Relaxed structures: Mg3Nb6O11

In Mg3Nb6O11, one Nb atom in 12 was replaced by Li or Pd. All runs used one cell of 40 atoms, in which the atoms and the lattice relaxed.

Li substituting for Nb in Mg3Nb6O11 (P-3m1), 1 in 12, relaxed in r2SCAN:
40
Lattice="6.0177 0.0243 -0.0163 -2.9878 5.2236 0.0163 -0.0403 0.0233 14.8505" pbc="T T T"
Mg -2.961 5.208 0.028
Mg 0.052 3.468 0.589
O 0.04 1.609 1.297
O 1.656 4.409 1.297
O 2.993 1.771 1.403
O -1.547 4.392 1.353
Nb 1.437 0.805 2.612
Nb 4.623 0.829 2.59
Nb 3.051 3.601 2.612
O 3.009 0.022 3.697
O 1.533 2.613 3.726
O 4.516 2.631 3.697
Nb -0.029 1.721 4.886
Nb 1.525 4.413 4.886
Li -1.49 4.359 5.161
O -0.038 3.52 5.978
O 1.28 0.933 6.097
O 4.566 0.862 6.098
O 2.861 3.673 6.097
Mg 2.929 1.807 6.777
Mg -3 5.231 7.387
Mg -0.008 3.503 7.964
O -0.034 1.654 8.692
O -1.609 4.427 8.694
O 1.58 4.451 8.692
O 2.973 1.782 8.769
Nb 1.368 0.831 9.973
Nb 4.594 0.846 9.963
Nb 2.994 3.648 9.973
O -1.52 2.626 11.135
O 1.491 2.638 11.127
O -0.004 5.251 11.135
Nb -0.016 1.628 12.269
Nb -1.615 4.431 12.274
Nb 1.612 4.448 12.269
O 0.004 3.496 13.471
O 1.395 0.823 13.568
O 4.591 0.848 13.553
O 3.014 3.628 13.568
Mg 2.989 1.773 14.263

Li substituting for Nb in Mg3Nb6O11 (P-3m1), 1 in 12, relaxed in PBEsol:
40
Lattice="5.9877 0.0229 -0.0147 -2.974 5.197 0.0147 -0.0362 0.0209 14.8547" pbc="T T T"
Mg -2.946 5.181 0.026
Mg 0.053 3.449 0.588
O 0.038 1.599 1.308
O 1.648 4.388 1.308
O 2.969 1.766 1.404
O -1.54 4.369 1.356
Nb 1.443 0.802 2.615
Nb 4.591 0.83 2.588
Nb 3.04 3.569 2.615
O -1.491 2.606 3.719
O 1.524 2.6 3.72
O 0.011 5.208 3.719
Nb -0.026 1.718 4.879
Nb 1.513 4.384 4.879
Li -1.494 4.343 5.154
O -0.04 3.503 5.983
O 1.275 0.932 6.096
O 4.543 0.857 6.083
O 2.844 3.649 6.096
Mg 2.918 1.795 6.78
Mg -2.986 5.204 7.387
Mg -0.003 3.481 7.963
O -0.03 1.641 8.707
O -1.598 4.402 8.709
O 1.577 4.426 8.707
O 2.964 1.769 8.773
Nb 1.372 0.827 9.979
Nb 4.569 0.842 9.972
Nb 2.984 3.618 9.979
O -1.508 2.61 11.139
O 1.487 2.622 11.131
O -0.001 5.221 11.139
Nb -0.012 1.624 12.269
Nb -1.597 4.402 12.273
Nb 1.601 4.418 12.269
O 4.574 0.839 13.548
O 0.008 3.476 13.475
O 1.39 0.816 13.561
O 3.002 3.608 13.561
Mg 2.978 1.761 14.263

Li substituting for Nb in Mg3Nb6O11 (P-3m1), 1 in 12, relaxed in r2SCAN+D3(BJ)-ATM:
40
Lattice="6.0044 0.0241 -0.0149 -2.9813 5.2121 0.0149 -0.037 0.0214 14.8179" pbc="T T T"
Mg -2.956 5.198 0.027
Mg 0.051 3.461 0.587
O 0.038 1.608 1.292
O -1.544 4.382 1.345
O 1.649 4.399 1.292
O 2.985 1.767 1.399
Nb 1.433 0.804 2.606
Nb 4.611 0.829 2.585
Nb 3.044 3.593 2.606
O 2.999 0.02 3.693
O 1.529 2.608 3.718
O 4.505 2.629 3.693
Nb -0.028 1.716 4.877
Nb 1.523 4.403 4.877
Li -1.485 4.348 5.145
O -0.038 3.513 5.967
O 1.282 0.928 6.084
O 4.558 0.859 6.09
O 2.861 3.662 6.084
Mg 2.926 1.802 6.761
Mg -2.988 5.216 7.368
Mg -0.005 3.494 7.944
O -0.031 1.65 8.668
O 2.969 1.776 8.747
O -1.6 4.415 8.671
O 1.579 4.438 8.668
Nb 1.368 0.827 9.949
Nb 4.587 0.842 9.94
Nb 2.991 3.637 9.949
O -1.514 2.618 11.109
O 1.49 2.63 11.102
O -0.001 5.238 11.109
Nb -0.013 1.623 12.243
Nb -1.608 4.419 12.248
Nb 1.611 4.436 12.243
O 0.006 3.487 13.443
O 1.396 0.821 13.542
O 4.582 0.845 13.528
O 3.01 3.617 13.542
Mg 2.985 1.768 14.234

Pd substituting for Nb in Mg3Nb6O11 (P-3m1), 1 in 12, relaxed in r2SCAN:
40
Lattice="6.055 0.0249 -0.0631 -3.0059 5.2563 0.0631 -0.156 0.09 14.9254" pbc="T T T"
Mg 0.09 3.469 0.599
O 0.121 1.585 1.265
O 1.737 4.384 1.265
O 3.094 1.734 1.368
O -1.507 4.391 1.403
Nb 4.766 0.769 2.53
Nb 1.502 0.818 2.59
Nb 3.092 3.571 2.59
O 3.147 0.038 3.559
O 4.59 2.537 3.559
O 1.565 2.617 3.774
Pd -2.072 4.717 4.805
Nb -0.086 1.787 4.928
Nb 1.458 4.462 4.928
O -0.18 3.625 5.949
O 4.483 0.933 6.054
O 1.158 1.15 6.346
O 2.632 3.703 6.346
Mg 2.884 1.856 6.895
Mg 5.922 0.102 7.395
Mg -0.093 3.575 7.983
O -0.15 1.731 8.799
O -1.709 4.507 8.811
O 1.474 4.546 8.799
O 2.914 1.839 8.883
Nb 1.287 0.884 10.04
Nb 4.537 0.901 10.021
Nb 2.927 3.725 10.04
O -1.612 2.688 11.246
O 1.423 2.699 11.208
O -0.085 5.333 11.246
Nb -0.085 1.679 12.351
Nb -1.697 4.501 12.373
Nb 1.552 4.515 12.351
O -0.065 3.558 13.547
O 1.342 0.859 13.627
O 4.564 0.886 13.589
O 2.976 3.689 13.627
Mg 2.952 1.816 14.302
Mg -3.064 5.29 14.985

Pd substituting for Nb in Mg3Nb6O11 (P-3m1), 1 in 12, relaxed in PBEsol:
40
Lattice="6.0322 0.0164 -0.0609 -3.0019 5.2323 0.0609 -0.1503 0.0868 14.9126" pbc="T T T"
Mg -2.9 5.173 0.06
Mg 0.081 3.452 0.603
O 0.12 1.575 1.269
O 1.726 4.357 1.269
O 3.088 1.716 1.366
O -1.509 4.37 1.417
Nb 4.744 0.76 2.526
Nb 1.505 0.821 2.595
Nb 3.072 3.535 2.595
O 3.132 0.03 3.553
O 4.57 2.522 3.553
O 1.551 2.604 3.774
Pd -2.082 4.701 4.807
Nb -0.09 1.788 4.915
Nb 1.437 4.433 4.915
O -0.209 3.62 5.932
O 4.463 0.922 6.036
O 1.145 1.154 6.343
O 2.604 3.68 6.343
Mg 2.878 1.837 6.885
Mg 5.899 0.093 7.391
Mg -0.087 3.55 7.962
O -0.142 1.72 8.805
O -1.701 4.481 8.812
O 1.47 4.512 8.805
O 2.912 1.818 8.877
Nb 1.295 0.876 10.033
Nb 4.521 0.889 10.018
Nb 2.919 3.69 10.033
O -1.602 2.671 11.236
O 1.423 2.678 11.198
O -0.084 5.301 11.236
Nb -0.078 1.673 12.338
Nb 1.543 4.48 12.338
Nb -1.683 4.471 12.359
O -0.065 3.537 13.534
O 1.343 0.849 13.604
O 4.555 0.869 13.568
O 2.966 3.661 13.604
Mg 2.949 1.797 14.289

Pd substituting for Nb in Mg3Nb6O11 (P-3m1), 1 in 12, relaxed in r2SCAN+D3(BJ)-ATM:
40
Lattice="6.0419 0.0248 -0.0629 -2.9995 5.2448 0.0629 -0.1554 0.0897 14.8928" pbc="T T T"
Mg 0.089 3.462 0.597
O 0.12 1.584 1.258
O 1.731 4.374 1.258
O 3.088 1.731 1.363
O -1.503 4.381 1.397
Nb 4.754 0.768 2.523
Nb 1.498 0.817 2.583
Nb 3.084 3.564 2.583
O 3.139 0.036 3.552
O 4.58 2.533 3.552
O 1.562 2.611 3.766
Pd -2.066 4.706 4.796
Nb -0.086 1.783 4.918
Nb 1.455 4.452 4.918
O -0.183 3.619 5.937
O 4.473 0.931 6.044
O 1.159 1.147 6.336
O 2.628 3.693 6.336
Mg 2.881 1.85 6.88
Mg 5.909 0.101 7.379
Mg -0.093 3.567 7.962
O -0.15 1.73 8.777
O -1.703 4.496 8.789
O 1.469 4.535 8.777
O 2.908 1.834 8.861
Nb 1.285 0.882 10.016
Nb 4.527 0.899 9.998
Nb 2.921 3.716 10.016
O -1.609 2.682 11.221
O 1.421 2.693 11.184
O -0.085 5.322 11.221
Nb -0.084 1.676 12.325
Nb -1.693 4.49 12.348
Nb 1.549 4.505 12.325
O -0.065 3.55 13.519
O 1.342 0.858 13.6
O 4.553 0.885 13.562
O 2.97 3.679 13.6
Mg 2.946 1.812 14.272
Mg -3.057 5.278 14.952
